Relaxed structures from a DFT study of Mo on Li's site in LiTaO3 (R3c)

They can include metastable forms and reference structures, such as a clean host or a free molecule. Learned potentials proposed many of the starting structures, and made any amorphous part.

A periodic cell (Li37MoO114Ta38, charge +1, atomic moments summing to 1.9 μB), relaxed in r2SCAN:
190
Lattice="7.706 10.3812 4.6005 12.8434 -1.483 -4.6005 -5.1374 11.8642 -4.6005" pbc="T T T"
Mo 7.709 10.383 -8.808
O 8.437 8.867 -7.5
O 6.029 10.508 -7.503
O 8.652 11.776 -7.496
Li 5.096 8.863 -6.843
Li 10.324 8.877 -6.84
Li 7.694 13.405 -6.848
Ta 10.284 5.925 -6.171
Ta 2.557 10.375 -6.171
Ta 7.705 10.383 -6.158
Ta 10.275 14.841 -6.172
O 12.202 3.011 -5.22
O 9.273 4.605 -5.216
O 6.787 5.724 -5.224
O 11.926 5.723 -5.22
O 4.488 7.461 -5.226
O 9.635 7.457 -5.225
O 6.699 9.042 -5.213
O 1.561 9.058 -5.218
O 11.845 9.056 -5.225
O -0.928 10.175 -5.219
O 4.207 10.176 -5.224
O 9.369 10.181 -5.213
O 1.92 11.915 -5.218
O 7.046 11.924 -5.211
O 12.2 11.916 -5.224
O 4.131 13.507 -5.223
O 9.276 13.516 -5.222
O 6.784 14.63 -5.226
O 11.926 14.627 -5.218
O 9.633 16.367 -5.22
O 11.844 17.963 -5.217
Li 10.279 2.978 -4.568
Li 2.568 7.417 -4.562
Li 7.708 7.413 -4.562
Li 12.841 7.415 -4.563
Li 0.006 11.854 -4.568
Li 5.133 11.863 -4.561
Li 10.275 11.867 -4.562
Li 7.708 16.312 -4.563
Li 12.831 16.312 -4.568
Ta 10.191 0.043 -3.897
Ta 7.714 4.454 -3.882
Ta 12.851 4.453 -3.876
Ta -0.004 8.889 -3.875
Ta 5.147 8.898 -3.881
Ta 10.268 8.908 -3.881
Ta 2.565 13.337 -3.882
Ta 7.698 13.338 -3.881
Ta -2.495 13.395 -3.896
Ta 12.833 13.354 -3.882
Ta 15.414 17.706 -3.896
Ta 10.266 17.802 -3.875
O 8.582 -0.176 -2.927
O 5.776 1.537 -2.922
O 10.919 1.521 -2.923
O 3.571 3.132 -2.92
O 8.709 3.123 -2.924
O 13.861 3.128 -2.925
O 6.057 4.249 -2.923
O 11.199 4.234 -2.924
O 3.214 5.982 -2.922
O 8.35 5.98 -2.922
O 13.486 5.982 -2.921
O 1.002 7.577 -2.919
O 6.137 7.574 -2.914
O 11.278 7.579 -2.921
O -1.657 8.679 -2.926
O 3.49 8.689 -2.923
O 8.627 8.69 -2.92
O 13.761 8.694 -2.921
O 0.633 10.431 -2.925
O 5.777 10.431 -2.92
O 10.922 10.43 -2.916
O 16.05 10.43 -2.924
O -1.579 12.03 -2.922
O 3.569 12.026 -2.92
O 8.71 12.028 -2.918
O 13.84 12.023 -2.921
O 0.916 13.142 -2.925
O 6.056 13.146 -2.914
O 11.195 13.143 -2.922
O 16.331 13.136 -2.922
O -1.879 14.903 -2.929
O 3.216 14.877 -2.923
O 8.345 14.88 -2.924
O 13.489 14.883 -2.926
O 16.41 16.422 -2.926
O 1.007 16.477 -2.92
O 6.138 16.472 -2.919
O 11.282 16.483 -2.923
O 3.492 17.587 -2.922
O 8.626 17.59 -2.92
O 13.773 17.598 -2.923
O 10.91 19.343 -2.927
Li 7.687 1.499 -2.251
Li 0.004 5.942 -2.265
Li 5.137 5.939 -2.261
Li 10.276 5.933 -2.274
Li 15.4 5.931 -2.264
Li 2.566 10.378 -2.274
Li 7.705 10.381 -2.269
Li 12.835 10.378 -2.261
Li 0.02 14.836 -2.253
Li 5.141 14.826 -2.261
Li 10.27 14.832 -2.273
Li 15.405 14.808 -2.252
Li 7.711 19.27 -2.265
Ta 0.025 3.002 -1.609
Ta 5.152 2.989 -1.594
Ta 10.274 2.964 -1.578
Ta 2.576 7.42 -1.581
Ta 7.705 7.418 -1.577
Ta 12.834 7.419 -1.58
Ta 17.937 7.421 -1.608
Ta -0.003 11.865 -1.578
Ta 5.139 11.864 -1.577
Ta 10.273 11.862 -1.577
Ta 15.382 11.867 -1.595
Ta 2.58 16.288 -1.595
Ta 7.707 16.304 -1.58
Ta 12.844 16.314 -1.577
Ta 5.155 20.72 -1.61
O 1.89 0.029 -0.612
O 4.144 1.64 -0.629
O 1.664 2.759 -0.638
O 6.785 2.763 -0.623
O 4.495 4.503 -0.62
O 9.625 4.495 -0.623
O 1.565 6.096 -0.624
O 6.703 6.095 -0.615
O 11.84 6.089 -0.622
O 4.218 7.213 -0.614
O 9.354 7.205 -0.619
O 14.489 7.207 -0.625
O 7.065 8.948 -0.62
O 12.196 8.948 -0.615
O 1.922 8.95 -0.624
O 17.329 8.964 -0.639
O 4.131 10.544 -0.617
O 9.27 10.545 -0.618
O 14.406 10.541 -0.618
O 19.585 10.523 -0.604
O 1.647 11.664 -0.623
O 6.784 11.655 -0.619
O 11.921 11.658 -0.617
O 17.059 11.669 -0.632
O 4.495 13.396 -0.617
O 9.634 13.399 -0.619
O 14.766 13.395 -0.623
O 1.568 14.99 -0.621
O 6.705 14.989 -0.612
O 11.845 14.987 -0.621
O 4.218 16.105 -0.62
O 9.357 16.108 -0.623
O 1.916 17.84 -0.632
O 7.065 17.845 -0.626
O 4.124 19.427 -0.637
O 1.647 20.601 -0.607
Li 2.572 4.468 0.034
Li 7.701 4.451 0.033
Li 5.141 8.903 0.022
Li 10.269 8.899 0.02
Li 15.393 8.891 0.033
Li 2.572 13.349 0.032
Li 7.708 13.342 0.021
Li 12.844 13.343 0.033
Li 5.153 17.784 0.033
Ta 5.138 5.935 0.725
Ta 10.271 5.914 0.707
Ta 2.553 10.391 0.708
Ta 7.705 10.382 0.723
Ta 12.838 10.383 0.725
Ta 5.136 14.827 0.725
Ta 10.289 14.837 0.708
O 3.493 5.737 1.685
O 5.785 7.47 1.691
O 10.923 7.459 1.676
O 3.564 9.059 1.679
O 8.708 9.055 1.678
O 13.834 9.059 1.686
O 6.054 10.177 1.677
O 11.188 10.177 1.691
O 8.352 11.916 1.676
O 6.14 13.501 1.693
O 8.628 14.631 1.677
O 5.787 16.353 1.684
Li 7.716 7.413 2.298
Li 5.123 11.855 2.291
Li 10.267 11.873 2.304

A periodic cell (Li37MoO114Ta38, charge -1), relaxed in r2SCAN:
190
Lattice="7.706 10.3812 4.6005 12.8434 -1.483 -4.6005 -5.1374 11.8642 -4.6005" pbc="T T T"
Mo 7.709 10.374 -8.741
O 8.575 8.944 -7.354
O 6.032 10.358 -7.355
O 8.521 11.836 -7.356
Li 5.055 8.81 -6.796
Li 10.396 8.868 -6.787
Li 7.672 13.456 -6.796
Ta 10.225 5.948 -6.202
Ta 2.607 10.407 -6.201
Ta 10.279 14.777 -6.204
Ta 7.706 10.376 -6.072
O 12.197 2.995 -5.23
O 9.271 4.603 -5.218
O 6.793 5.722 -5.215
O 11.92 5.71 -5.233
O 4.505 7.462 -5.226
O 9.654 7.47 -5.18
O 1.56 9.064 -5.232
O 11.83 9.068 -5.226
O 4.214 10.146 -5.184
O -0.933 10.177 -5.232
O 1.925 11.915 -5.226
O 12.196 11.918 -5.219
O 4.127 13.496 -5.22
O 9.249 13.519 -5.182
O 6.778 14.607 -5.226
O 11.925 14.615 -5.226
O 9.64 16.359 -5.232
O 11.852 17.958 -5.23
O 6.742 9.01 -5.115
O 9.37 10.227 -5.11
O 7.006 11.896 -5.114
Li 10.271 2.935 -4.574
Li 2.574 7.435 -4.579
Li 12.817 7.402 -4.583
Li -0.021 11.875 -4.577
Li 7.723 16.29 -4.579
Li 12.868 16.318 -4.574
Li 7.733 7.39 -4.545
Li 5.104 11.851 -4.537
Li 10.282 11.894 -4.536
Ta 10.409 -0.098 -3.903
Ta 7.701 4.431 -3.878
Ta 12.828 4.465 -3.9
Ta 0.02 8.897 -3.898
Ta 5.151 8.885 -3.855
Ta 10.273 8.914 -3.853
Ta -2.719 13.27 -3.904
Ta 7.689 13.334 -3.855
Ta 12.854 13.347 -3.877
Ta 2.56 13.355 -3.876
Ta 10.265 17.771 -3.899
Ta 15.425 17.97 -3.905
O 8.663 -0.264 -2.915
O 5.779 1.516 -2.903
O 10.94 1.475 -2.918
O 3.576 3.125 -2.931
O 8.714 3.1 -2.929
O 13.831 3.153 -2.912
O 6.063 4.228 -2.92
O 11.188 4.218 -2.93
O 3.224 5.978 -2.923
O 8.351 5.969 -2.918
O 13.482 5.987 -2.932
O 6.123 7.544 -2.879
O 1.016 7.57 -2.933
O 11.286 7.575 -2.908
O -1.61 8.687 -2.908
O 3.487 8.68 -2.907
O 8.634 8.681 -2.889
O 13.757 8.698 -2.922
O 0.63 10.444 -2.931
O 5.77 10.421 -2.892
O 10.952 10.428 -2.88
O 16.05 10.429 -2.931
O -1.621 12.027 -2.917
O 3.565 12.023 -2.92
O 8.71 12.033 -2.89
O 13.852 12.032 -2.919
O 0.899 13.144 -2.928
O 11.199 13.142 -2.92
O 16.34 13.144 -2.904
O 6.039 13.164 -2.882
O -1.992 14.869 -2.913
O 3.201 14.876 -2.92
O 8.342 14.881 -2.907
O 13.505 14.893 -2.931
O 0.994 16.476 -2.904
O 6.134 16.459 -2.922
O 11.301 16.475 -2.931
O 16.445 16.533 -2.913
O 3.49 17.58 -2.931
O 8.62 17.576 -2.931
O 13.802 17.635 -2.914
O 10.9 19.296 -2.914
Li 7.73 1.439 -2.294
Li 5.139 5.901 -2.251
Li 10.277 5.921 -2.286
Li 15.384 5.897 -2.266
Li -0.016 5.966 -2.265
Li 2.559 10.376 -2.286
Li 7.705 10.377 -2.253
Li -0.049 14.826 -2.293
Li 10.279 14.835 -2.284
Li 15.432 14.873 -2.338
Li 7.743 19.269 -2.266
Li 12.865 10.393 -2.248
Li 5.111 14.837 -2.25
Ta 5.117 2.932 -1.555
Ta 10.272 2.93 -1.6
Ta 0.041 3.009 -1.638
Ta 2.565 7.412 -1.579
Ta 7.7 7.394 -1.571
Ta 12.843 7.409 -1.579
Ta 17.913 7.423 -1.641
Ta -0.027 11.879 -1.601
Ta 5.126 11.871 -1.57
Ta 10.29 11.863 -1.569
Ta 15.447 11.858 -1.554
Ta 2.551 16.347 -1.554
Ta 7.707 16.311 -1.579
Ta 12.874 16.326 -1.599
Ta 5.157 20.696 -1.64
O 1.886 0.007 -0.699
O 1.668 2.767 -0.651
O 17.313 8.954 -0.652
O 19.598 10.515 -0.698
O 4.135 19.407 -0.653
O 1.635 20.611 -0.702
O 4.103 1.645 -0.608
O 6.777 2.759 -0.612
O 4.492 4.495 -0.623
O 9.634 4.473 -0.631
O 1.568 6.077 -0.628
O 6.71 6.072 -0.602
O 11.847 6.074 -0.627
O 4.213 7.204 -0.619
O 9.359 7.188 -0.623
O 14.499 7.211 -0.628
O 1.908 8.944 -0.629
O 7.065 8.939 -0.625
O 12.2 8.94 -0.619
O 4.117 10.54 -0.622
O 9.273 10.541 -0.623
O 14.407 10.535 -0.623
O 17.07 11.625 -0.609
O 1.628 11.661 -0.631
O 6.78 11.653 -0.624
O 11.931 11.67 -0.602
O 4.475 13.392 -0.604
O 9.641 13.404 -0.622
O 14.765 13.379 -0.605
O 1.573 14.994 -0.609
O 6.703 14.989 -0.617
O 11.856 15.002 -0.63
O 4.216 16.104 -0.619
O 9.361 16.115 -0.628
O 7.053 17.845 -0.627
O 1.943 17.867 -0.609
Li 7.703 4.431 0.05
Li 5.135 8.898 0.001
Li 10.271 8.888 0.003
Li 7.712 13.342 0.004
Li 2.571 4.421 0.064
Li 15.429 8.909 0.064
Li 12.854 13.349 0.053
Li 2.559 13.355 0.053
Li 5.106 17.797 0.067
Ta 5.124 5.92 0.72
Ta 10.269 5.891 0.697
Ta 2.537 10.402 0.697
Ta 7.703 10.376 0.718
Ta 12.854 10.371 0.721
Ta 5.137 14.839 0.721
Ta 10.308 14.84 0.698
O 8.703 9.032 1.649
O 6.039 10.185 1.646
O 8.37 11.914 1.647
O 3.486 5.72 1.679
O 10.939 7.439 1.655
O 5.77 7.468 1.662
O 3.541 9.047 1.656
O 13.848 9.054 1.678
O 11.193 10.157 1.663
O 6.15 13.507 1.665
O 8.634 14.645 1.658
O 5.779 16.36 1.679
Li 7.69 7.399 2.325
Li 5.131 11.879 2.328
Li 10.292 11.855 2.324

A periodic cell (Li37MoO114Ta38, charge +5), relaxed in r2SCAN:
190
Lattice="7.706 10.3812 4.6005 12.8434 -1.483 -4.6005 -5.1374 11.8642 -4.6005" pbc="T T T"
O 8.371 8.891 -7.477
O 6.076 10.543 -7.477
O 8.649 11.705 -7.478
Li 5.113 8.898 -6.897
Li 10.269 8.883 -6.88
Li 7.718 13.363 -6.876
Ta 7.708 10.385 -6.253
Ta 10.293 5.902 -6.143
Ta 2.527 10.364 -6.14
Ta 10.27 14.918 -6.139
O 12.182 2.991 -5.213
O 9.279 4.587 -5.207
O 6.797 5.719 -5.227
O 11.94 5.706 -5.224
O 9.636 7.435 -5.209
O 4.507 7.467 -5.238
O 1.535 9.047 -5.207
O 6.708 9.095 -5.185
O 11.818 9.072 -5.248
O -0.946 10.206 -5.205
O 4.184 10.182 -5.204
O 9.309 10.164 -5.191
O 1.9 11.914 -5.209
O 7.082 11.88 -5.187
O 12.189 11.927 -5.228
O 4.116 13.495 -5.226
O 9.279 13.541 -5.225
O 6.769 14.605 -5.248
O 11.923 14.644 -5.213
O 11.897 17.95 -5.155
O 9.602 16.361 -5.146
Li 7.709 7.423 -4.655
Li 10.249 11.877 -4.657
Li 10.253 2.922 -4.592
Li 2.563 7.42 -4.644
Li 12.825 7.405 -4.586
Li -0.032 11.89 -4.603
Li 5.14 11.859 -4.637
Li 7.693 16.311 -4.573
Li 12.879 16.316 -4.582
Ta 7.684 4.403 -3.905
Ta 12.83 4.429 -3.858
Ta -0.032 8.895 -3.861
Ta 5.132 8.896 -3.909
Ta 10.293 8.881 -3.898
Ta 2.525 13.385 -3.905
Ta 7.713 13.368 -3.914
Ta 12.889 13.36 -3.905
Ta 10.269 17.818 -3.873
Ta 10.164 -0.061 -3.838
Ta -2.574 13.475 -3.84
Ta 15.51 17.73 -3.838
Li 15.383 5.923 -3.342
Li 7.708 10.389 -3.158
O 10.916 1.499 -2.965
O -1.607 12.036 -2.964
O 8.571 -0.182 -2.909
O 5.743 1.522 -2.921
O 3.56 3.138 -2.939
O 8.696 3.095 -2.937
O 13.863 3.127 -2.919
O 6.047 4.221 -2.926
O 11.184 4.225 -2.925
O 8.354 5.949 -2.913
O 3.217 5.977 -2.944
O 13.485 5.972 -2.939
O 0.975 7.569 -2.922
O 6.124 7.579 -2.906
O 11.292 7.587 -2.921
O -1.678 8.671 -2.924
O 3.481 8.689 -2.921
O 8.631 8.679 -2.917
O 13.769 8.684 -2.942
O 0.616 10.431 -2.926
O 5.763 10.424 -2.912
O 10.908 10.425 -2.914
O 16.042 10.429 -2.947
O 3.538 12.035 -2.919
O 8.715 12.047 -2.922
O 13.855 12.027 -2.924
O 6.066 13.137 -2.918
O 16.349 13.122 -2.917
O 0.888 13.16 -2.939
O 11.211 13.174 -2.914
O -1.888 14.907 -2.905
O 3.202 14.888 -2.922
O 8.327 14.887 -2.917
O 13.509 14.889 -2.939
O 16.412 16.41 -2.908
O 1.011 16.488 -2.914
O 6.144 16.479 -2.948
O 11.293 16.498 -2.913
O 3.5 17.58 -2.946
O 8.634 17.601 -2.905
O 13.796 17.607 -2.95
O 10.903 19.354 -2.907
Li 10.321 5.92 -2.364
Li 2.529 10.379 -2.388
Li 10.265 14.894 -2.405
Li 7.644 1.492 -2.255
Li 5.142 5.913 -2.299
Li -0.027 6.03 -2.282
Li 12.838 10.362 -2.275
Li 5.149 14.834 -2.288
Li 7.786 19.228 -2.293
Li 15.414 14.779 -2.249
Li 0.021 14.87 -2.242
Ta 0.08 3.169 -1.736
Ta 7.729 7.338 -1.671
Ta 2.554 7.399 -1.651
Ta 17.733 7.354 -1.715
Ta 5.051 11.897 -1.669
Ta 10.341 11.929 -1.671
Ta 5.266 20.593 -1.731
Ta 10.269 2.893 -1.633
Ta 5.096 2.959 -1.596
Ta 12.905 7.395 -1.588
Ta 15.423 11.832 -1.59
Ta -0.082 11.895 -1.643
Ta 2.595 16.341 -1.59
Ta 7.698 16.339 -1.592
Ta 12.889 16.355 -1.635
O 4.043 1.623 -0.668
O 9.606 4.465 -0.653
O 17.113 11.592 -0.672
O 1.621 11.688 -0.668
O 1.95 17.921 -0.669
O 1.669 -0.013 -0.639
O 1.62 2.758 -0.626
O 6.755 2.751 -0.631
O 4.495 4.494 -0.613
O 1.57 6.113 -0.591
O 6.685 6.104 -0.625
O 11.836 6.093 -0.648
O 4.147 7.198 -0.571
O 9.332 7.222 -0.612
O 14.504 7.242 -0.58
O 1.933 8.91 -0.595
O 6.998 8.898 -0.591
O 12.237 8.944 -0.643
O 17.351 8.925 -0.63
O 19.715 10.369 -0.623
O 9.338 10.514 -0.601
O 14.415 10.546 -0.597
O 4.141 10.554 -0.625
O 6.765 11.727 -0.589
O 11.914 11.65 -0.623
O 4.499 13.4 -0.622
O 9.617 13.371 -0.604
O 14.786 13.379 -0.631
O 1.566 15.019 -0.627
O 6.684 15.02 -0.629
O 11.879 14.984 -0.646
O 4.211 16.113 -0.598
O 9.355 16.104 -0.64
O 7.045 17.871 -0.641
O 4.133 19.462 -0.628
O 1.703 20.781 -0.62
Li 10.358 8.849 -0.36
Li 7.695 13.43 -0.356
Li 5.052 8.866 -0.347
Li 7.669 4.432 0.011
Li 2.581 4.501 0.039
Li 12.878 13.305 0.017
Li 2.576 13.403 0.014
Li 5.176 17.766 0.042
Li 15.368 8.891 0.063
Ta 7.71 10.38 0.318
Ta 10.248 5.82 0.605
Ta 2.477 10.483 0.595
Ta 10.382 14.849 0.597
Ta 5.156 5.917 0.711
Ta 12.838 10.366 0.711
Ta 5.136 14.833 0.718
O 10.935 7.422 1.644
O 3.532 9.074 1.625
O 3.492 5.731 1.666
O 5.783 7.483 1.718
O 13.819 9.059 1.699
O 11.156 10.164 1.696
O 6.159 13.484 1.702
O 8.653 14.676 1.655
O 5.791 16.348 1.688
O 8.557 9.178 1.863
O 6.237 10.231 1.872
O 8.31 11.73 1.86
Li 7.687 7.326 2.244
Li 5.063 11.912 2.238
Li 10.349 11.887 2.236
Mo 7.68 10.373 3.294

A periodic cell (Li37MoO114Ta38, atomic moments summing to 0.9 μB), relaxed in r2SCAN:
190
Lattice="7.706 10.3812 4.6005 12.8434 -1.483 -4.6005 -5.1374 11.8642 -4.6005" pbc="T T T"
Mo 7.826 10.344 -8.778
O 6.097 10.486 -7.52
O 8.55 11.838 -7.392
O 8.511 8.907 -7.342
Li 5.109 8.88 -6.84
Li 10.365 8.87 -6.778
Li 7.662 13.443 -6.806
Ta 10.233 5.939 -6.183
Ta 2.564 10.366 -6.165
Ta 10.275 14.792 -6.196
Ta 7.734 10.415 -6.087
O 12.191 2.994 -5.213
O 9.259 4.607 -5.215
O 6.794 5.731 -5.218
O 11.915 5.714 -5.225
O 4.5 7.478 -5.229
O 9.649 7.476 -5.189
O 1.568 9.048 -5.216
O 6.703 9.066 -5.178
O 11.833 9.066 -5.215
O -0.916 10.17 -5.233
O 4.214 10.177 -5.214
O 1.924 11.907 -5.216
O 12.2 11.917 -5.213
O 4.125 13.506 -5.215
O 9.253 13.526 -5.182
O 6.774 14.626 -5.218
O 11.929 14.623 -5.216
O 9.649 16.368 -5.219
O 11.86 17.972 -5.216
O 9.375 10.238 -5.134
O 7.006 11.923 -5.137
Li 10.269 2.981 -4.565
Li 2.578 7.415 -4.558
Li 7.713 7.422 -4.559
Li 12.825 7.408 -4.572
Li -0.009 11.866 -4.567
Li 7.726 16.303 -4.567
Li 12.867 16.328 -4.567
Li 5.109 11.868 -4.529
Li 10.287 11.901 -4.528
Ta 10.227 0.019 -3.894
Ta 7.696 4.45 -3.865
Ta 12.83 4.467 -3.888
Ta -0.004 8.892 -3.868
Ta 5.144 8.901 -3.866
Ta -2.644 13.281 -3.888
Ta 7.691 13.344 -3.851
Ta 2.563 13.352 -3.867
Ta 12.843 13.368 -3.882
Ta 10.268 17.781 -3.889
Ta 15.443 17.898 -3.913
Ta 10.278 8.91 -3.848
O 8.623 -0.194 -2.917
O 5.78 1.527 -2.902
O 10.911 1.514 -2.915
O 3.575 3.125 -2.918
O 8.704 3.118 -2.919
O 13.835 3.153 -2.907
O 6.056 4.243 -2.915
O 11.185 4.232 -2.921
O 3.218 5.983 -2.916
O 8.351 5.982 -2.917
O 13.483 5.991 -2.927
O 1.005 7.571 -2.92
O 6.135 7.57 -2.907
O 11.281 7.578 -2.901
O -1.634 8.696 -2.903
O 3.484 8.688 -2.917
O 8.629 8.695 -2.902
O 13.758 8.695 -2.92
O 0.635 10.435 -2.923
O 5.771 10.432 -2.9
O 10.942 10.433 -2.884
O 16.048 10.431 -2.924
O -1.604 12.006 -2.906
O 3.567 12.027 -2.912
O 8.711 12.039 -2.89
O 13.852 12.032 -2.912
O 0.903 13.14 -2.923
O 11.202 13.145 -2.914
O 16.338 13.146 -2.906
O 6.043 13.166 -2.88
O -1.963 14.877 -2.901
O 3.204 14.876 -2.913
O 8.344 14.889 -2.902
O 13.499 14.894 -2.922
O 1.002 16.482 -2.907
O 6.135 16.468 -2.912
O 11.299 16.485 -2.924
O 16.45 16.498 -2.922
O 3.493 17.586 -2.921
O 8.63 17.585 -2.915
O 13.804 17.636 -2.924
O 10.91 19.333 -2.926
Li -0.007 5.943 -2.256
Li 5.138 5.925 -2.254
Li 10.275 5.932 -2.277
Li 15.393 5.91 -2.26
Li 2.564 10.379 -2.273
Li 7.703 10.385 -2.252
Li 12.851 10.384 -2.252
Li -0.028 14.83 -2.284
Li 10.281 14.841 -2.268
Li 15.427 14.865 -2.283
Li 7.734 19.264 -2.265
Li 7.692 1.489 -2.239
Li 5.119 14.836 -2.241
Ta 0.016 2.987 -1.599
Ta 5.122 2.951 -1.553
Ta 10.266 2.956 -1.579
Ta 2.568 7.414 -1.573
Ta 7.704 7.409 -1.569
Ta 12.844 7.411 -1.572
Ta 17.931 7.426 -1.625
Ta -0.014 11.875 -1.581
Ta 5.135 11.87 -1.565
Ta 10.287 11.867 -1.564
Ta 15.398 11.874 -1.589
Ta 2.564 16.33 -1.557
Ta 7.707 16.311 -1.567
Ta 12.866 16.339 -1.59
Ta 5.173 20.687 -1.642
O 1.938 0.025 -0.715
O 4.158 19.39 -0.654
O 1.661 20.607 -0.686
O 4.127 1.654 -0.591
O 1.648 2.743 -0.631
O 6.783 2.759 -0.613
O 4.489 4.503 -0.615
O 9.617 4.494 -0.621
O 1.563 6.086 -0.621
O 6.704 6.089 -0.609
O 11.843 6.077 -0.624
O 4.215 7.213 -0.616
O 9.357 7.201 -0.619
O 14.499 7.207 -0.626
O 1.914 8.949 -0.622
O 7.062 8.946 -0.622
O 12.211 8.948 -0.619
O 17.329 8.964 -0.642
O 4.124 10.543 -0.614
O 9.276 10.547 -0.613
O 14.422 10.541 -0.615
O 19.623 10.483 -0.583
O 1.639 11.663 -0.622
O 6.786 11.654 -0.616
O 11.937 11.669 -0.606
O 17.081 11.651 -0.628
O 4.487 13.392 -0.596
O 9.643 13.405 -0.611
O 14.767 13.389 -0.61
O 1.57 14.99 -0.61
O 6.709 14.987 -0.6
O 11.852 15.017 -0.619
O 4.221 16.094 -0.614
O 9.355 16.112 -0.609
O 7.055 17.847 -0.617
O 1.943 17.854 -0.605
Li 5.138 8.902 0.014
Li 10.279 8.896 0.001
Li 15.403 8.883 0.043
Li 7.715 13.339 0.03
Li 2.567 13.352 0.037
Li 2.565 4.425 0.06
Li 7.692 4.443 0.054
Li 12.847 13.36 0.053
Li 5.129 17.778 0.063
Ta 5.126 5.928 0.728
Ta 10.269 5.899 0.706
Ta 2.545 10.395 0.706
Ta 7.708 10.374 0.725
Ta 12.855 10.383 0.726
Ta 5.143 14.832 0.732
Ta 10.297 14.835 0.717
O 3.489 5.729 1.686
O 5.774 7.471 1.677
O 10.952 7.45 1.651
O 8.711 9.034 1.661
O 3.554 9.054 1.673
O 13.853 9.057 1.683
O 6.044 10.185 1.658
O 11.201 10.158 1.663
O 8.352 11.906 1.676
O 6.136 13.492 1.699
O 8.637 14.621 1.691
O 5.786 16.356 1.689
Li 7.698 7.399 2.313
Li 5.116 11.855 2.294
Li 10.281 11.851 2.329
